Relaxed structures: HfTa2C3

Films of HfTa2C3 with (10-10) faces were cut to different thicknesses. Each has the bulk's composition, and bare surfaces. Indices refer to the conventional cell of the ordered crystal (P-3m1). On the cubic axes of the simpler crystal in which Hf and Ta aren't told apart, (10-10) is of the type {211}. The in-plane lattice was held at the bulk's, and all atoms relaxed.

The (10-10) surface of HfTa2C3 (P-3m1), 5.5 Å film, relaxed in PBE (VASP):
12
Lattice="3.2031 0 0 0 7.8436 0 0 0 17.6236" pbc="T T F"
C 0 1.298 6.641
Ta 0 5.206 6.822
Hf 1.602 0.074 7.345
C 1.602 3.997 7.398
Ta 0 2.578 8.161
C 0 6.496 8.396
C 1.602 1.348 9.227
Ta 1.602 5.266 9.462
C 0 3.847 10.225
Hf 0 7.77 10.278
Ta 1.602 2.638 10.802
C 1.602 6.546 10.983

The (10-10) surface of HfTa2C3 (P-3m1), 8.3 Å film, relaxed in PBE (VASP):
18
Lattice="3.2031 0 0 0 7.8436 0 0 0 20.3977" pbc="T T F"
C 0 1.337 6.659
Ta 0 5.186 6.781
Hf 1.602 0.104 7.339
C 1.602 4.003 7.432
Ta 0 2.579 8.212
C 0 6.458 8.345
C 1.602 1.331 9.236
Ta 1.602 5.215 9.416
Hf 0 0 10.199
C 0 3.922 10.199
Ta 1.602 2.628 10.982
C 1.602 6.513 11.162
C 0 1.385 12.053
Ta 0 5.264 12.186
C 1.602 3.841 12.966
Hf 1.602 7.739 13.058
Ta 0 2.657 13.616
C 0 6.507 13.739

The (10-10) surface of HfTa2C3 (P-3m1), 11.1 Å film, relaxed in PBE (VASP):
24
Lattice="3.2031 0 0 0 7.8436 0 0 0 23.1718" pbc="T T F"
C 0 1.348 6.662
Ta 0 5.183 6.765
Hf 1.602 0.117 7.335
C 1.602 4.005 7.428
Ta 0 2.593 8.219
C 0 6.456 8.33
C 1.602 1.339 9.24
Ta 1.602 5.201 9.399
Hf 0 0.004 10.183
C 0 3.926 10.221
Ta 1.602 2.619 11.03
C 1.602 6.484 11.14
C 0 1.359 12.031
Ta 0 5.224 12.142
C 1.602 3.917 12.951
Hf 1.602 7.84 12.989
Ta 0 2.642 13.773
C 0 6.505 13.932
C 1.602 1.387 14.842
Ta 1.602 5.251 14.953
C 0 3.839 15.744
Hf 0 7.727 15.837
Ta 1.602 2.66 16.407
C 1.602 6.495 16.51
